Relaxed structures from a DFT study of S on O's site in MgO (Fm-3m)

They can include metastable forms and reference structures, such as a clean host or a free molecule. Learned potentials proposed many of the starting structures, and made any amorphous part.

A periodic cell (Mg39O38S), relaxed in r2SCAN:
78
Lattice="-6.306 4.204 6.306 -6.306 -6.306 4.204 6.306 4.204 6.306" pbc="T T T"
O -2.108 -2.112 2.1
Mg -2.116 -0.02 2.104
O -0.039 -0.038 2.102
Mg -4.203 -4.205 4.03
Mg -6.303 -6.297 4.208
O -4.203 -2.061 4.163
Mg -2.103 -2.105 4.209
Mg -4.203 0.017 4.178
O -2.106 0.007 4.201
Mg 0.003 0.008 4.196
O -4.203 2.096 4.197
Mg -2.116 2.107 4.225
O -0.039 2.106 4.242
Mg 2.101 2.108 4.376
Mg -6.48 -4.201 6.303
S -4.203 -4.202 6.305
O -6.346 -2.06 6.302
O -2.06 -2.06 6.303
Mg -4.203 -1.926 6.3
Mg -6.325 0.018 6.297
O -4.203 0.044 6.297
Mg -2.08 0.017 6.297
O 0.009 0.015 6.305
O -6.297 2.104 6.317
Mg -4.202 2.095 6.292
O -2.108 2.104 6.317
Mg -0.019 2.111 6.321
O 2.103 2.112 6.347
O -4.203 4.167 6.266
O 0.006 4.208 6.31
O -8.412 -2.102 8.401
Mg -6.302 -2.106 8.401
O -4.203 -2.06 8.445
Mg -2.104 -2.107 8.401
Mg -8.386 -0.005 8.391
O -6.298 0.003 8.394
Mg -4.203 0.011 8.418
O -2.109 0.002 8.394
Mg -0.019 -0.005 8.391
Mg -6.325 2.089 8.413
O -4.203 2.064 8.414
Mg -2.08 2.089 8.414
O 0.009 2.092 8.406
Mg 2.104 2.117 8.399
Mg -4.203 4.033 8.408
O -2.06 4.167 8.408
Mg 0.017 4.184 8.41
O 2.103 4.212 8.399
Mg -8.408 -2.094 10.514
Mg -4.203 -2.075 10.523
O -2.106 -2.098 10.514
O -8.367 0 10.469
Mg -6.29 -0.001 10.486
O -4.203 0.011 10.514
Mg -2.117 -0.001 10.486
O -0.04 0.001 10.469
O -6.299 2.099 10.509
Mg -4.203 2.091 10.533
O -2.107 2.1 10.51
Mg 0.003 2.099 10.515
O -4.203 4.169 10.548
Mg -2.103 4.212 10.502
O 0.007 4.211 10.507
O -2.06 6.31 10.548
Mg 0.017 6.311 10.531
Mg -8.232 0.002 12.61
O -6.259 0.003 12.611
Mg -4.203 0.002 12.611
O -2.146 0.003 12.611
Mg -6.289 2.127 12.607
O -4.203 2.099 12.618
Mg -2.116 2.127 12.607
Mg -4.203 4.194 12.619
O -2.109 4.219 12.611
Mg -2.081 6.316 12.626
O -6.3 2.103 14.707
Mg -4.203 2.08 14.698
O -4.203 4.198 14.671

A periodic cell (Mg39O38S, charge +2, atomic moments summing to 1.7 μB), relaxed in r2SCAN:
78
Lattice="-6.306 4.204 6.306 -6.306 -6.306 4.204 6.306 4.204 6.306" pbc="T T T"
O -2.107 -2.115 2.113
Mg -2.131 -0.023 2.105
O -0.024 -0.016 2.102
Mg -4.207 -4.232 3.987
O -4.203 -2.103 4.202
Mg -2.095 -2.098 4.206
Mg -4.202 0.027 4.184
O -2.104 0.007 4.203
Mg -0.004 0.001 4.199
O -4.203 2.103 4.2
Mg -2.132 2.109 4.22
O -0.005 2.108 4.204
Mg 2.107 2.135 4.418
Mg -6.53 -4.21 6.301
S -4.203 -4.202 6.305
O -6.32 -2.092 6.303
O -2.075 -2.082 6.303
Mg -4.194 -1.898 6.323
Mg -6.324 0.027 6.296
Mg -2.077 0.027 6.297
O 0.007 0.018 6.292
O -4.202 0.05 6.301
O -6.309 2.107 6.311
Mg -4.204 2.092 6.285
O -2.096 2.11 6.31
Mg -0.013 2.113 6.335
O -4.203 4.177 6.276
Mg -2.097 4.201 6.301
O 0.003 4.207 6.31
O 4.203 4.206 6.31
O 2.103 2.113 6.358
O -8.408 -2.1 8.401
Mg -6.308 -2.094 8.41
O -4.203 -2.07 8.435
Mg -2.094 -2.092 8.411
Mg -8.392 -0.007 8.377
O -6.31 -0.003 8.401
Mg -4.202 0.014 8.425
O -2.097 0 8.4
Mg -0.015 -0.007 8.377
Mg -6.328 2.08 8.414
O -4.203 2.056 8.41
Mg -2.081 2.08 8.414
O 0.004 2.094 8.419
Mg 2.104 2.112 8.396
Mg -4.211 4.004 8.388
O -2.085 4.198 8.408
Mg 0.031 4.185 8.412
O 2.103 4.197 8.415
Mg -4.201 -2.072 10.536
O -8.401 -0.002 10.507
Mg -6.273 -0.002 10.491
O -4.203 0.003 10.511
Mg -2.133 -0.003 10.489
O -0.009 -0.002 10.503
O -6.301 2.1 10.508
Mg -4.203 2.08 10.527
O -2.104 2.102 10.508
Mg -0.003 2.104 10.511
O -4.202 4.21 10.509
Mg -2.096 4.207 10.506
O 0.004 4.209 10.509
O -2.091 6.313 10.514
Mg 0.033 6.314 10.527
Mg -8.182 0.01 12.613
O -6.244 0.003 12.611
Mg -4.203 0.002 12.611
O -2.162 0.002 12.61
Mg -6.275 2.129 12.606
O -4.202 2.114 12.602
Mg -2.131 2.126 12.605
Mg -4.203 4.198 12.621
O -2.104 4.217 12.598
Mg -2.085 6.317 12.64
Mg -0.006 8.403 12.606
O -6.303 2.105 14.707
Mg -4.204 2.077 14.685
O -4.203 4.198 14.66

A periodic cell (Mg39O38S, charge +4, atomic moments summing to 1.7 μB), relaxed in r2SCAN:
78
Lattice="-6.306 4.204 6.306 -6.306 -6.306 4.204 6.306 4.204 6.306" pbc="T T T"
O -2.089 -2.107 2.147
Mg -2.167 -0.028 2.12
O -0.011 0 2.069
O 0.509 2.103 3.698
Mg -4.234 -4.213 4.035
O -4.201 -2.124 4.238
Mg -2.087 -2.11 4.216
Mg 0.03 -0.07 4.173
Mg -4.225 0.029 4.188
O -2.061 0.059 4.192
O -4.254 2.121 4.218
Mg -2.286 2.112 4.2
Mg 2.367 2.099 4.599
Mg -6.707 -4.202 6.048
O -6.328 -2.091 6.27
O -2.112 -2.117 6.305
Mg -4.163 -1.861 6.267
Mg -6.324 0.042 6.294
Mg -2.07 0.042 6.277
O -4.2 0.063 6.291
O 0.014 0.063 6.252
O -6.293 2.116 6.331
Mg -4.21 2.096 6.298
O -2.054 2.118 6.263
O -4.206 4.222 6.332
O 0.013 4.151 6.261
O 4.191 4.203 6.318
O 2.102 2.104 6.436
Mg 2.091 4.226 6.375
Mg 0.009 2.112 6.487
S -4.569 -4.199 6.673
O -8.376 -2.148 8.392
O -4.169 -2.101 8.412
Mg -2.066 -2.082 8.403
Mg -6.285 -2.041 8.373
Mg -8.402 -0.013 8.41
O -6.312 -0.011 8.399
Mg -4.206 0.024 8.4
O -2.107 -0.001 8.37
Mg -0.016 -0.007 8.385
O -4.193 2.049 8.41
Mg -6.308 2.057 8.422
Mg -2.086 2.077 8.417
Mg -4.16 3.972 8.383
O -2.113 4.216 8.415
Mg 0.016 4.197 8.429
O 2.085 4.195 8.438
O -0.008 2.101 8.457
Mg 2.109 2.104 8.453
Mg -2.195 -0.009 10.425
O -0.043 -0.004 10.447
Mg -8.391 -2.108 10.498
Mg -6.3 -0.014 10.497
O -4.23 -0.024 10.488
O -6.297 2.088 10.505
Mg -4.205 2.057 10.529
O -2.115 2.084 10.515
Mg -0.013 2.121 10.493
O -4.164 4.196 10.527
Mg -2.068 4.178 10.522
O -0.001 4.205 10.519
Mg 0.02 6.313 10.529
O -8.465 -0.017 10.572
O -2.033 6.306 10.551
Mg -8.224 -0.005 12.641
O -6.273 -0.012 12.6
Mg -4.249 0.001 12.607
O -2.237 0.002 12.619
Mg -6.29 2.112 12.599
O -4.223 2.114 12.607
Mg -2.168 2.134 12.611
O -2.107 4.213 12.62
Mg -4.21 4.178 12.664
Mg -2.025 6.312 12.716
O -6.307 2.114 14.695
Mg -4.227 2.098 14.7
O -4.2 4.188 14.693
Mg -6.315 2.087 16.783

A periodic cell (Mg39O38S, charge +1, atomic moments summing to 0.8 μB), relaxed in r2SCAN:
78
Lattice="-6.306 4.204 6.306 -6.306 -6.306 4.204 6.306 4.204 6.306" pbc="T T T"
O -2.113 -2.115 2.109
Mg -2.119 -0.024 2.107
O -0.034 -0.034 2.099
Mg -4.188 -4.245 3.982
O -4.203 -2.112 4.211
Mg -2.089 -2.104 4.212
Mg -4.202 0.022 4.191
O -2.112 0.003 4.203
Mg -0.01 0.007 4.193
O -4.204 2.101 4.196
Mg -2.121 2.108 4.224
O -0.025 2.108 4.235
Mg 2.089 2.147 4.423
Mg -6.504 -4.209 6.319
S -4.203 -4.201 6.305
O -6.332 -2.072 6.304
O -2.066 -2.063 6.305
Mg -4.195 -1.896 6.34
Mg -6.326 0.022 6.299
O -4.202 0.05 6.302
Mg -2.076 0.023 6.298
O 0.013 0.018 6.296
O -6.309 2.103 6.307
Mg -4.203 2.092 6.285
O -2.103 2.105 6.315
Mg -0.021 2.113 6.33
O -4.204 4.168 6.263
O 0.008 4.207 6.314
O 4.199 4.207 6.31
Mg 6.302 4.201 6.305
O 2.103 2.114 6.361
O -8.414 -2.1 8.396
Mg -6.311 -2.098 8.41
O -4.202 -2.061 8.449
Mg -2.096 -2.094 8.406
Mg -8.385 -0.007 8.38
O -6.303 0.001 8.396
Mg -4.203 0.015 8.426
O -2.097 0.004 8.404
Mg -0.015 -0.007 8.382
Mg -6.33 2.083 8.413
O -4.203 2.057 8.409
Mg -2.08 2.086 8.412
O 0.011 2.091 8.421
Mg 2.104 2.108 8.401
Mg -4.211 4.003 8.372
O -2.074 4.179 8.407
Mg 0.019 4.184 8.411
O 2.103 4.196 8.42
Mg -8.4 -2.102 10.505
Mg -4.204 -2.072 10.538
O -8.38 -0.002 10.476
Mg -6.284 -0.001 10.487
O -4.202 0.006 10.516
Mg -2.121 -0.003 10.493
O -0.008 -0.002 10.494
O -6.294 2.103 10.508
Mg -4.204 2.085 10.52
O -2.108 2.102 10.508
Mg -0.005 2.101 10.52
O -4.202 4.219 10.5
Mg -2.094 4.21 10.496
O 0.009 4.208 10.508
O -2.091 6.313 10.523
Mg 0.022 6.313 10.524
Mg -8.208 0.01 12.596
O -6.254 0.003 12.61
Mg -4.203 0.002 12.611
O -2.152 0.002 12.611
Mg -6.287 2.13 12.604
O -4.202 2.115 12.598
Mg -2.119 2.126 12.606
Mg -4.204 4.203 12.616
O -2.111 4.22 12.596
Mg -2.085 6.318 12.635
O -6.299 2.104 14.707
Mg -4.202 2.076 14.684
O -4.202 4.197 14.656

A periodic cell (Mg39O38S, charge +3, atomic moments summing to 0.8 μB), relaxed in r2SCAN:
78
Lattice="-6.306 4.204 6.306 -6.306 -6.306 4.204 6.306 4.204 6.306" pbc="T T T"
O -2.098 -2.117 2.144
Mg -2.153 -0.036 2.114
O -0.027 -0.024 2.075
O 0.519 2.102 3.689
Mg -4.244 -4.215 4.037
O -4.204 -2.123 4.245
Mg -2.096 -2.113 4.219
Mg 0.034 -0.066 4.16
Mg -4.23 0.024 4.191
O -2.064 0.058 4.197
O -4.251 2.117 4.215
Mg -2.282 2.111 4.199
Mg 2.373 2.114 4.585
Mg -6.688 -4.222 6.042
O 0.018 0.065 6.249
O -6.325 -2.096 6.275
O -2.108 -2.109 6.304
Mg -4.163 -1.86 6.29
Mg -6.321 0.035 6.293
Mg -2.07 0.042 6.286
O -4.197 0.067 6.291
O -6.296 2.107 6.33
Mg -4.221 2.099 6.3
O -2.056 2.119 6.261
O 0.011 4.154 6.265
O 4.19 4.201 6.321
O 2.094 2.106 6.431
Mg 2.101 4.235 6.362
Mg 0.007 2.114 6.482
S -4.55 -4.201 6.65
O -8.37 -2.149 8.394
O -4.169 -2.082 8.431
Mg -2.069 -2.077 8.409
Mg -6.267 -2.043 8.37
Mg -8.408 -0.013 8.409
O -6.317 -0.011 8.406
Mg -4.205 0.017 8.407
O -2.108 0.008 8.37
Mg -0.026 -0.007 8.391
O -4.192 2.046 8.41
Mg -6.313 2.061 8.416
Mg -2.088 2.082 8.421
Mg -4.182 3.972 8.374
O -2.12 4.218 8.413
Mg 0.01 4.2 8.433
O 2.087 4.195 8.436
O -0.005 2.105 8.452
Mg 2.112 2.104 8.455
Mg -2.181 -0.01 10.425
O -0.046 -0.007 10.44
O -10.514 -2.088 10.523
Mg -8.4 -2.105 10.503
Mg -6.297 -0.011 10.501
O -4.223 -0.012 10.499
O -6.302 2.09 10.507
Mg -4.203 2.062 10.529
O -2.116 2.084 10.516
Mg -0.015 2.119 10.498
O -4.168 4.197 10.521
Mg -2.071 4.18 10.519
O -0.001 4.204 10.517
Mg 0.015 6.313 10.534
O -8.465 -0.017 10.572
O -2.027 6.309 10.556
O -6.274 -0.011 12.6
Mg -4.245 0.003 12.605
O -2.226 0 12.626
Mg -6.294 2.111 12.603
O -4.221 2.115 12.61
Mg -2.157 2.132 12.607
O -2.106 4.209 12.623
Mg -0.013 8.387 12.585
Mg -8.23 0 12.652
Mg -4.203 4.181 12.651
Mg -2.024 6.309 12.703
O -6.305 2.115 14.693
Mg -4.231 2.096 14.701
O -4.207 4.187 14.687

A periodic cell (Mg80O79S), relaxed in r2SCAN:
160
Lattice="-4.204 8.408 8.408 -8.408 8.408 -4.204 -4.204 -8.408 8.408" pbc="T T T"
Mg -8.432 6.285 -2.103
O -6.306 6.257 -2.102
O -8.451 8.364 -2.103
O -4.206 2.102 -0.008
Mg -2.121 2.102 -0.027
Mg -8.407 4.203 -0.001
O -6.305 4.198 0.002
Mg -4.205 4.203 -0.001
O -8.41 6.297 0.001
Mg -6.306 6.284 0.024
Mg -8.408 8.409 -0.002
Mg -6.305 0.001 2.106
O -4.207 -0.003 2.101
Mg -2.123 -0.024 2.099
O -10.506 2.102 2.056
Mg -8.381 2.102 2.083
O -6.291 2.102 2.091
Mg -4.209 2.102 2.096
O -2.148 2.102 2.098
Mg -10.508 4.228 2.081
O -8.404 4.205 2.094
Mg -6.305 4.203 2.106
O -4.207 4.207 2.101
O -10.509 6.319 2.088
Mg -8.408 6.306 2.102
O -6.307 6.293 2.115
Mg -10.511 8.409 2.097
O -8.412 8.407 2.109
Mg -6.309 8.384 2.122
O -10.525 10.51 2.113
Mg -8.435 10.51 2.121
Mg -10.511 12.611 2.097
Mg -10.508 2.102 4.028
O -2.101 -4.201 4.201
Mg -6.305 -2.099 4.207
O -4.204 -2.102 4.204
Mg -2.103 -2.099 4.201
Mg -12.61 0.001 4.204
O -10.509 -0.044 4.161
Mg -8.408 0.001 4.206
O -6.297 0 4.206
Mg -4.204 -0.003 4.204
O -2.11 0 4.202
O -8.363 2.102 4.162
Mg -6.285 2.102 4.184
O -4.204 2.102 4.204
Mg -2.123 2.102 4.223
Mg -12.61 4.203 4.204
O -10.509 4.248 4.161
Mg -8.408 4.203 4.206
O -6.297 4.204 4.206
Mg -4.204 4.207 4.204
O -2.111 4.204 4.202
Mg -10.51 6.328 4.18
O -8.406 6.314 4.203
Mg -6.305 6.303 4.207
O -4.204 6.306 4.204
Mg -12.611 8.409 4.205
O -10.512 8.414 4.202
Mg -8.409 8.409 4.205
O -6.307 8.405 4.207
O -12.61 10.51 4.211
Mg -10.516 10.51 4.207
O -8.416 10.51 4.206
Mg -12.611 12.611 4.205
O -10.511 12.607 4.202
Mg -6.301 -4.205 6.304
O -4.202 -4.204 6.297
Mg -8.384 -2.124 6.306
O -6.292 -2.115 6.307
Mg -4.201 -2.105 6.305
Mg -10.51 -0.178 6.306
O -8.365 -0.044 6.307
Mg -6.285 -0.024 6.309
O -4.2 -0.003 6.307
Mg -12.788 2.102 6.303
S -10.51 2.102 6.306
Mg -8.232 2.102 6.308
O -6.26 2.102 6.31
Mg -4.199 2.102 6.311
O -12.656 4.248 6.305
O -8.365 4.248 6.307
Mg -6.285 4.228 6.309
O -4.2 4.207 6.307
Mg -10.511 4.382 6.305
Mg -12.636 6.328 6.305
Mg -8.385 6.327 6.306
O -6.293 6.319 6.307
Mg -4.201 6.309 6.305
O -10.511 6.355 6.306
O -12.614 8.414 6.307
Mg -10.51 8.419 6.306
O -8.406 8.413 6.305
Mg -6.302 8.409 6.305
Mg -12.609 10.51 6.312
O -10.51 10.51 6.306
Mg -8.411 10.51 6.3
O -12.614 12.606 6.307
Mg -10.51 12.601 6.306
O -8.406 12.607 6.305
O -4.246 -6.306 8.363
O -6.314 -4.203 8.404
O -8.408 -2.111 8.409
Mg -6.306 -2.102 8.408
O -4.205 -2.094 8.406
Mg -8.41 0.001 8.408
O -6.299 -0.001 8.411
O -12.657 2.102 8.45
Mg -6.287 2.102 8.435
Mg -12.612 4.203 8.406
Mg -8.411 4.203 8.407
O -6.299 4.205 8.411
O -12.614 6.315 8.408
Mg -10.511 6.327 8.432
O -8.408 6.314 8.409
Mg -6.306 6.306 8.408
O -4.205 6.298 8.407
Mg -12.611 8.409 8.407
O -10.509 8.413 8.41
Mg -8.409 8.409 8.407
O -6.314 8.407 8.404
Mg -14.709 10.51 8.403
O -12.604 10.51 8.406
Mg -10.504 10.51 8.405
O -10.511 -0.044 8.451
O -8.367 2.102 8.453
O -10.511 4.248 8.451
Mg -10.513 2.102 8.584
Mg -6.327 -4.18 10.507
Mg -8.412 -2.099 10.511
O -6.32 -2.089 10.509
O -8.41 0 10.519
Mg -6.311 0.001 10.511
Mg -8.389 2.102 10.531
O -6.295 2.102 10.525
O -12.616 4.205 10.517
Mg -10.513 4.228 10.53
O -8.41 4.204 10.519
Mg -6.311 4.203 10.511
O -14.713 6.293 10.497
Mg -12.612 6.306 10.51
O -10.511 6.319 10.523
Mg -8.412 6.303 10.511
O -6.319 6.293 10.509
Mg -14.711 8.384 10.489
O -12.608 8.407 10.502
O -10.514 2.102 10.557
Mg -6.307 -2.105 12.609
Mg -8.408 -0.003 12.612
O -6.305 -0.003 12.609
Mg -10.516 2.102 12.617
O -8.408 2.102 12.612
Mg -12.613 4.203 12.613
O -10.511 4.207 12.615
Mg -8.408 4.207 12.612
Mg -14.714 6.285 12.588
O -12.61 6.297 12.611
O -8.406 0 14.705
O -10.521 2.102 14.699
Mg -8.428 2.102 14.693

A periodic cell (Mg80O79S, charge +1, atomic moments summing to 0.8 μB), relaxed in r2SCAN:
160
Lattice="-4.204 8.408 8.408 -8.408 8.408 -4.204 -4.204 -8.408 8.408" pbc="T T T"
O -6.309 6.246 -2.105
Mg -8.44 6.272 -2.104
O -8.446 8.366 -2.104
O -4.207 2.101 -0.006
Mg -2.129 2.098 -0.02
Mg -8.408 4.199 -0.005
O -6.308 4.195 0.002
Mg -4.209 4.198 0
O -8.407 6.301 0
Mg -6.311 6.271 0.013
Mg -8.42 8.405 0.001
O -10.505 2.099 2.047
Mg -6.303 0.001 2.106
O -4.21 -0.005 2.105
Mg -2.132 -0.031 2.1
Mg -8.376 2.1 2.072
O -6.294 2.102 2.091
Mg -4.214 2.1 2.097
O -2.155 2.099 2.103
Mg -10.504 4.217 2.071
O -8.408 4.204 2.098
Mg -6.304 4.202 2.102
O -4.21 4.21 2.099
O -10.507 6.303 2.105
Mg -8.408 6.306 2.102
O -6.309 6.308 2.099
Mg -10.512 8.409 2.103
O -8.407 8.408 2.106
Mg -6.312 8.394 2.133
O -10.521 10.51 2.112
Mg -8.44 10.511 2.132
Mg -10.512 12.61 2.098
Mg -10.487 2.064 3.998
Mg -6.303 -2.099 4.21
O -4.203 -2.105 4.21
Mg -2.105 -2.104 4.202
O -10.51 -0.042 4.163
Mg -8.401 -0.006 4.191
O -6.301 0 4.21
Mg -4.204 -0.005 4.206
O -2.109 -0.004 4.205
O -8.368 2.1 4.165
Mg -6.277 2.102 4.177
O -4.204 2.102 4.204
Mg -2.131 2.101 4.231
Mg -12.609 4.197 4.212
O -10.504 4.202 4.209
Mg -8.395 4.206 4.203
O -6.299 4.207 4.202
Mg -4.204 4.208 4.202
O -2.107 4.203 4.198
O -12.605 6.304 4.21
Mg -10.505 6.341 4.191
O -8.408 6.31 4.204
Mg -6.302 6.308 4.206
O -4.204 6.308 4.198
Mg -12.607 8.413 4.204
O -10.508 8.416 4.202
Mg -8.407 8.413 4.209
O -6.306 8.406 4.21
O -12.609 10.51 4.209
Mg -10.515 10.511 4.209
O -8.412 10.511 4.211
Mg -12.609 12.609 4.203
O -10.509 12.605 4.2
Mg -6.302 -4.206 6.309
O -4.194 -4.209 6.312
Mg -8.39 -2.134 6.304
O -6.301 -2.106 6.312
Mg -4.199 -2.106 6.309
Mg -10.535 -0.212 6.269
O -8.399 -0.013 6.298
Mg -6.277 -0.018 6.306
O -4.197 -0.006 6.309
Mg -12.814 2.077 6.326
S -10.51 2.102 6.306
Mg -8.206 2.126 6.286
O -6.253 2.105 6.306
Mg -4.193 2.103 6.311
O -12.621 4.216 6.314
O -8.369 4.246 6.307
Mg -6.275 4.235 6.308
O -4.198 4.208 6.303
Mg -10.485 4.416 6.343
Mg -12.63 6.338 6.308
Mg -8.376 6.34 6.308
O -6.292 6.319 6.307
Mg -4.2 6.307 6.301
O -10.506 6.365 6.309
O -12.616 8.416 6.302
Mg -10.508 8.427 6.308
O -8.402 8.417 6.307
Mg -6.301 8.41 6.306
Mg -12.609 10.51 6.308
O -10.51 10.51 6.306
Mg -8.411 10.51 6.304
O -12.618 12.603 6.305
Mg -10.512 12.593 6.304
O -8.404 12.604 6.309
O -4.216 -6.313 8.393
O -6.305 -4.207 8.412
O -8.415 -2.101 8.402
Mg -6.306 -2.102 8.408
O -10.516 0.001 8.403
Mg -8.411 0.006 8.4
O -6.306 0.002 8.403
O -12.652 2.103 8.447
O -8.396 2.109 8.423
Mg -6.28 2.106 8.428
Mg -12.619 4.21 8.42
O -10.51 4.246 8.449
Mg -8.4 4.216 8.414
O -6.301 4.203 8.408
O -12.612 6.311 8.405
Mg -10.509 6.34 8.441
O -8.408 6.314 8.41
Mg -6.306 6.306 8.408
O -4.204 6.297 8.406
Mg -12.612 8.41 8.402
O -10.51 8.415 8.412
Mg -8.411 8.41 8.409
O -6.311 8.408 8.408
Mg -4.212 8.395 8.402
O -12.608 10.509 8.401
Mg -10.505 10.508 8.403
Mg -10.533 2.14 8.614
Mg -6.335 -4.187 10.51
Mg -8.413 -2.098 10.507
O -6.311 -2.098 10.504
O -8.417 0.005 10.504
Mg -6.31 0.002 10.507
Mg -8.392 2.106 10.537
O -6.306 2.101 10.512
O -12.613 4.205 10.519
Mg -10.512 4.237 10.543
O -8.412 4.203 10.516
Mg -6.311 4.202 10.51
O -14.712 6.293 10.494
Mg -12.612 6.306 10.51
O -10.512 6.319 10.526
Mg -8.411 6.304 10.515
O -6.32 6.293 10.51
Mg -14.712 8.375 10.476
O -12.611 8.407 10.501
O -10.515 2.105 10.565
Mg -6.308 -2.106 12.606
Mg -8.409 -0.003 12.61
O -6.308 -0.005 12.601
Mg -10.514 2.104 12.625
O -8.408 2.102 12.612
Mg -6.301 2.099 12.599
Mg -12.612 4.201 12.618
O -10.508 4.209 12.624
Mg -8.406 4.206 12.614
O -6.305 4.205 12.606
Mg -14.715 6.272 12.579
O -12.612 6.301 12.615
O -8.403 0.001 14.708
O -10.51 2.103 14.712
Mg -8.424 2.098 14.687

A periodic cell (Mg39O38S), relaxed in HSE06:
78
Lattice="-6.306 4.204 6.306 -6.306 -6.306 4.204 6.306 4.204 6.306" pbc="T T T"
O -2.108 -2.112 2.1
Mg -2.116 -0.02 2.104
O -0.039 -0.038 2.102
Mg -4.203 -4.205 4.03
Mg -6.303 -6.297 4.208
O -4.203 -2.061 4.163
Mg -2.103 -2.105 4.209
Mg -4.203 0.017 4.178
O -2.106 0.007 4.201
Mg 0.003 0.008 4.196
O -4.203 2.096 4.197
Mg -2.116 2.107 4.225
O -0.039 2.106 4.242
Mg 2.101 2.108 4.376
Mg -6.48 -4.201 6.303
S -4.203 -4.202 6.305
O -6.346 -2.06 6.302
O -2.06 -2.06 6.303
Mg -4.203 -1.926 6.3
Mg -6.325 0.018 6.297
O -4.203 0.044 6.297
Mg -2.08 0.017 6.297
O 0.009 0.015 6.305
O -6.297 2.104 6.317
Mg -4.202 2.095 6.292
O -2.108 2.104 6.317
Mg -0.019 2.111 6.321
O 2.103 2.112 6.347
O -4.203 4.167 6.266
O 0.006 4.208 6.31
O -8.412 -2.102 8.401
Mg -6.302 -2.106 8.401
O -4.203 -2.06 8.445
Mg -2.104 -2.107 8.401
Mg -8.386 -0.005 8.391
O -6.298 0.003 8.394
Mg -4.203 0.011 8.418
O -2.109 0.002 8.394
Mg -0.019 -0.005 8.391
Mg -6.325 2.089 8.413
O -4.203 2.064 8.414
Mg -2.08 2.089 8.414
O 0.009 2.092 8.406
Mg 2.104 2.117 8.399
Mg -4.203 4.033 8.408
O -2.06 4.167 8.408
Mg 0.017 4.184 8.41
O 2.103 4.212 8.399
Mg -8.408 -2.094 10.514
Mg -4.203 -2.075 10.523
O -2.106 -2.098 10.514
O -8.367 0 10.469
Mg -6.29 -0.001 10.486
O -4.203 0.011 10.514
Mg -2.117 -0.001 10.486
O -0.04 0.001 10.469
O -6.299 2.099 10.509
Mg -4.203 2.091 10.533
O -2.107 2.1 10.51
Mg 0.003 2.099 10.515
O -4.203 4.169 10.548
Mg -2.103 4.212 10.502
O 0.007 4.211 10.507
O -2.06 6.31 10.548
Mg 0.017 6.311 10.531
Mg -8.232 0.002 12.61
O -6.259 0.003 12.611
Mg -4.203 0.002 12.611
O -2.146 0.003 12.611
Mg -6.289 2.127 12.607
O -4.203 2.099 12.618
Mg -2.116 2.127 12.607
Mg -4.203 4.194 12.619
O -2.109 4.219 12.611
Mg -2.081 6.316 12.626
O -6.3 2.103 14.707
Mg -4.203 2.08 14.698
O -4.203 4.198 14.671

A periodic cell (Mg39O38S, charge +1, net moment 1 μB), relaxed in HSE06:
78
Lattice="-6.306 4.204 6.306 -6.306 -6.306 4.204 6.306 4.204 6.306" pbc="T T T"
O -2.114 -2.116 2.105
Mg -2.124 -0.028 2.106
O -0.038 -0.035 2.099
Mg -4.174 -4.246 3.985
O -4.2 -2.121 4.221
Mg -2.091 -2.103 4.209
Mg -4.201 0.023 4.188
O -2.111 0.004 4.203
Mg -0.008 0.007 4.195
O -4.205 2.101 4.195
Mg -2.124 2.108 4.229
O -0.036 2.11 4.237
Mg 2.073 2.15 4.419
Mg -6.517 -4.223 6.33
S -4.202 -4.201 6.306
O -6.315 -2.091 6.307
O -2.062 -2.061 6.305
Mg -4.18 -1.889 6.339
Mg -6.325 0.021 6.295
Mg -2.073 0.026 6.298
O 0.014 0.019 6.299
O -4.201 0.052 6.299
O -6.311 2.104 6.304
Mg -4.204 2.092 6.283
O -2.106 2.108 6.32
Mg -0.025 2.113 6.328
O -4.203 4.169 6.269
O 0.007 4.207 6.315
O 4.198 4.207 6.309
Mg 6.299 4.202 6.304
O 2.102 2.113 6.359
O -8.413 -2.1 8.395
Mg -6.312 -2.099 8.409
O -4.203 -2.062 8.441
Mg -2.093 -2.095 8.406
Mg -8.381 -0.006 8.383
O -6.3 -0.001 8.391
Mg -4.202 0.015 8.427
O -2.095 0.003 8.406
Mg -0.013 -0.005 8.388
Mg -6.333 2.082 8.412
O -4.205 2.054 8.411
Mg -2.082 2.087 8.415
O 0.007 2.094 8.421
Mg 2.103 2.109 8.402
Mg -4.226 3.995 8.37
O -2.091 4.198 8.403
Mg 0.02 4.185 8.413
O 2.101 4.196 8.418
Mg -8.4 -2.1 10.505
Mg -4.204 -2.07 10.535
O -8.37 -0.002 10.474
Mg -6.282 0 10.482
O -4.201 0.006 10.515
Mg -2.12 -0.003 10.494
O 0.002 -0.005 10.511
O -6.295 2.104 10.508
Mg -4.205 2.085 10.522
O -2.107 2.103 10.508
Mg 0.002 2.095 10.523
O -4.206 4.229 10.489
Mg -2.102 4.217 10.493
O 0.008 4.209 10.508
O -2.102 6.317 10.506
Mg 0.02 6.314 10.523
Mg -8.194 0.025 12.583
O -6.248 0.005 12.61
Mg -4.203 0.003 12.61
O -2.158 0.001 12.61
Mg -6.281 2.136 12.604
O -4.201 2.117 12.598
Mg -2.119 2.127 12.604
Mg -4.203 4.203 12.615
O -2.108 4.218 12.595
Mg -2.087 6.317 12.628
O -6.298 2.105 14.707
Mg -4.202 2.076 14.686
O -4.201 4.198 14.658
